Relaxed structures: Sc2In2GaN5

One point defect at a time was put into Sc2In2GaN5: N vacancy (site 3 of 5); Sc vacancy (site 1 of 2); Ga-on-In antisite (site 1 of 2). The perfect cell has 30 atoms. Its lattice was held, and the atoms relaxed.

Sc2In2GaN5 (R3m), relaxed in PBEsol (VASP):
{"group": "R3m", "cell": {"a": 3.202, "c": 38.5}, "sites": [["Ga", "3a", 0, 0, 0.0014], ["In", "3a", 0, 0, 0.6015], ["In", "3a", 0, 0, 0.7989], ["N", "3a", 0, 0, 0.0966], ["N", "3a", 0, 0, 0.3045], ["N", "3a", 0, 0, 0.5014], ["N", "3a", 0, 0, 0.6985], ["N", "3a", 0, 0, 0.8993], ["Sc", "3a", 0, 0, 0.2002], ["Sc", "3a", 0, 0, 0.3976]]}

A neutral N vacancy (site 3 of 5) in Sc2In2GaN5 (R3m), 30-atom cell, relaxed in PBEsol (VASP):
29
Lattice="4.8037 -2.7734 0 4.8037 2.7734 0 -1.6012 0.9245 12.8332" pbc="T T T"
Ga -0.005 0.003 0.062
Ga 3.205 0.001 0.062
Ga 6.406 -0.002 0.062
N 3.2 -1.848 1.222
N 1.6 0.923 1.222
N 4.804 0.926 1.222
Sc 1.6 -0.924 2.447
Sc 4.803 -0.924 2.482
Sc 3.202 1.849 2.482
N -0.017 0.01 3.718
N 3.218 0.01 3.717
N 6.404 -0.018 3.717
In 3.159 -1.824 5.093
In 1.602 0.874 5.092
In 4.848 0.949 5.092
N 4.806 -0.925 6.452
N 3.204 1.847 6.452
Sc 6.405 -0.098 7.741
Sc -0.085 0.049 7.742
Sc 3.288 0.049 7.741
N 3.193 -1.843 8.924
N 1.602 0.913 8.924
N 4.814 0.929 8.924
In 1.601 -0.924 10.326
In 4.804 -0.925 10.355
In 3.203 1.849 10.355
N 0.001 -0.001 11.714
N 3.202 -0.001 11.717
N 6.405 0.001 11.717

A neutral Sc vacancy (site 1 of 2) in Sc2In2GaN5 (R3m), 30-atom cell, spin-polarized, relaxed in PBEsol (VASP):
29
Lattice="4.8037 -2.7734 0 4.8037 2.7734 0 -1.6012 0.9245 12.8332" pbc="T T T"
Ga 4.781 -2.761 0.046
Ga 3.224 0.012 0.042
Ga 6.405 -0.025 0.042
N 3.198 -1.847 1.224
N 1.6 0.918 1.223
N 4.808 0.929 1.223
Sc 1.612 -0.931 2.48
Sc 4.803 -0.911 2.497
Sc 3.191 1.843 2.497
N -0.002 0.001 3.728
N 3.202 0 3.674
N 6.404 0.001 3.674
In 3.245 -1.874 5.148
In 1.557 0.898 5.148
In 4.804 0.976 5.148
N 1.699 -0.981 6.399
N 4.804 -0.81 6.398
N 3.103 1.792 6.398
Sc 3.202 0 7.706
Sc 6.405 0 7.706
N 3.1 -1.79 9.031
N 4.803 0.805 9.032
N 1.705 0.985 9.032
In 4.804 -0.981 10.265
In 1.553 -0.897 10.265
In 3.252 1.877 10.265
N 0.003 -0.002 11.7
N 3.203 -0.001 11.774
N 6.406 0 11.774

A neutral Ga-on-In antisite (site 1 of 2) in Sc2In2GaN5 (R3m), 30-atom cell, relaxed in PBEsol (VASP):
30
Lattice="4.8037 -2.7734 0 4.8037 2.7734 0 -1.6012 0.9245 12.8332" pbc="T T T"
Ga 0.015 0.002 0
Ga 6.567 0.072 0.069
N 3.208 -1.839 1.24
N 1.587 0.942 1.201
N 4.816 0.923 1.202
Sc 4.812 -0.91 2.446
Sc 1.598 -0.905 2.474
Sc 3.21 1.849 2.478
N 0 0.008 3.728
N 3.202 0.012 3.726
N 6.406 0.008 3.729
In 3.205 -1.838 5.099
In 1.602 0.938 5.105
In 4.807 0.933 5.104
N 1.607 -0.911 6.491
N 4.807 -0.909 6.5
N 3.208 1.859 6.501
Sc -0.002 0.014 7.738
Sc 3.195 0.003 7.73
Sc 6.411 0.013 7.746
N 3.153 -1.812 8.991
N 1.596 0.879 9
N 4.882 0.982 9.038
Ga 1.586 -0.871 10.213
In 3.178 1.847 10.348
In 4.769 -0.909 10.351
N 2.938 -0.187 11.564
N 6.327 -0.081 11.732
N 4.765 2.672 11.69
Ga 1.63 0.913 12.829
